Relaxed structures: Ti2FeIr2PdAl2

One point defect at a time was put into Ti2FeIr2PdAl2: Fe-on-Al antisite; Ti-on-Ir antisite (14-fold site). The perfect cell has 32 atoms. Its lattice was held, and the atoms relaxed.

Ti2FeIr2PdAl2 (P-4m2), spin-polarized, relaxed in r2SCAN:
{"group": "P-4m2", "cell": {"a": 4.213, "c": 6.3}, "sites": [["Al", "2g", 0, 0.5, 0.7549], ["Fe", "1a", 0, 0, 0], ["Ir", "1b", 0.5, 0.5, 0], ["Ir", "1d", 0, 0, 0.5], ["Pd", "1c", 0.5, 0.5, 0.5], ["Ti", "2g", 0, 0.5, 0.2357]]}

A neutral Fe-on-Al antisite in Ti2FeIr2PdAl2 (P-4m2), 32-atom cell, spin-polarized, relaxed in r2SCAN:
32
Lattice="0 8.4264 0 -8.4264 0 0 4.2132 4.2132 6.2999" pbc="T T T"
Ir -6.339 6.32 0.027
Ir -2.087 6.32 0.027
Ti -4.213 2.107 1.484
Ti 0 2.107 1.48
Al -6.325 4.209 1.544
Al -2.101 4.209 1.544
Ti -4.213 6.32 1.503
Ti 0 6.32 1.502
Al -6.325 8.43 1.544
Al -2.101 8.43 1.544
Pd -6.316 2.107 3.138
Pd -2.111 2.107 3.138
Ir -4.213 4.206 3.141
Ir -4.213 8.433 3.141
Ir 0 4.202 3.152
Pd -2.109 6.32 3.161
Pd 2.109 6.32 3.161
Ir 0 8.437 3.152
Al 0 6.32 4.748
Ti -2.11 4.198 4.81
Ti 2.11 4.198 4.81
Al -4.213 6.32 4.754
Ti -2.11 8.441 4.81
Ti 2.11 8.441 4.81
Al -4.213 10.533 4.762
Fe 0 10.533 4.819
Fe -4.213 4.217 6.293
Ir -2.1 6.32 6.288
Ir 2.1 6.32 6.288
Fe -4.213 8.423 6.293
Fe 0 8.484 6.265
Fe 0 12.582 6.265

A neutral Fe-on-Al antisite in Ti2FeIr2PdAl2 (P-4m2), 32-atom cell, spin-polarized, relaxed in PBEsol:
32
Lattice="0 8.3196 0 -8.3196 0 0 4.1598 4.1598 6.3386" pbc="T T T"
Fe -4.16 4.178 0.03
Fe -4.16 8.301 0.03
Ir -6.247 6.24 0.057
Ir -2.073 6.24 0.057
Ti 0 2.08 1.444
Ti -4.16 2.08 1.494
Ti -4.16 6.24 1.53
Ti 0 6.24 1.511
Al -6.24 4.156 1.554
Al -2.08 4.156 1.554
Al -6.24 8.323 1.554
Al -2.08 8.323 1.554
Pd -6.242 2.08 3.092
Pd -2.078 2.08 3.092
Ir 0 4.138 3.141
Ir 0 8.342 3.141
Ir -4.16 4.154 3.193
Pd -2.077 6.24 3.209
Pd 2.077 6.24 3.209
Ir -4.16 8.325 3.193
Ti -2.028 4.093 4.84
Ti 2.028 4.093 4.84
Al -4.16 6.24 4.788
Al 0 6.24 4.771
Ti -2.028 8.386 4.84
Ti 2.028 8.386 4.84
Al -4.16 10.399 4.788
Fe 0 10.399 4.812
Fe -4.16 4.151 6.324
Ir -2.065 6.24 6.306
Ir 2.065 6.24 6.306
Fe -4.16 8.328 6.324

A neutral Ti-on-Ir antisite (14-fold site) in Ti2FeIr2PdAl2 (P-4m2), 32-atom cell, spin-polarized, relaxed in r2SCAN (doubtful):
{"group": "I-4m2", "cell": {"a": 8.426, "c": 12.6}, "sites": [["Al", "8i", 0, 0.2444, 0.8816], ["Al", "8i", 0, 0.2509, 0.3763], ["Fe", "2a", 0, 0, 0], ["Fe", "2b", 0, 0, 0.5], ["Fe", "4f", 0, 0.5, 0.0008], ["Ir", "2c", 0, 0.5, 0.25], ["Ir", "4e", 0, 0, 0.2494], ["Ir", "8g", 0.25, 0.25, 0.5], ["Pd", "8h", 0.2491, 0.2509, 0.75], ["Ti", "2d", 0, 0.5, 0.75], ["Ti", "8i", 0, 0.2482, 0.6153], ["Ti", "8i", 0, 0.251, 0.1191]]}

A neutral Ti-on-Ir antisite (14-fold site) in Ti2FeIr2PdAl2 (P-4m2), 32-atom cell, spin-polarized, relaxed in PBEsol:
{"group": "I-4m2", "cell": {"a": 8.32, "c": 12.677}, "sites": [["Al", "8i", 0, 0.2498, 0.6261], ["Al", "8i", 0, 0.2542, 0.1308], ["Fe", "2c", 0, 0.5, 0.25], ["Fe", "2d", 0, 0.5, 0.75], ["Fe", "4e", 0, 0, 0.2517], ["Ir", "2b", 0, 0, 0.5], ["Ir", "4f", 0, 0.5, 0.0003], ["Ir", "8h", 0.2499, 0.2501, 0.75], ["Pd", "8g", 0.2493, 0.2493, 0], ["Ti", "2a", 0, 0, 0], ["Ti", "8i", 0, 0.2497, 0.3691], ["Ti", "8i", 0, 0.2513, 0.8658]]}
